Relaxed structures: AuAl2

In AuAl2, every Au atom was replaced by Cu, Pd or Pt. Each began in the structure of AuAl2, and the atoms and the lattice relaxed within its symmetry.

AuAl2 (Fm-3m), relaxed in PBE (GPAW):
{"group": "Fm-3m", "cell": {"a": 6.068}, "sites": [["Al", "8c", 0.25, 0.25, 0.25], ["Au", "4a", 0, 0, 0]]}

CuAl2 (Fm-3m), held on the lattice of AuAl2, relaxed in PBE (GPAW):
{"group": "Fm-3m", "cell": {"a": 6.068}, "sites": [["Al", "8c", 0.25, 0.25, 0.25], ["Cu", "4a", 0, 0, 0]]}
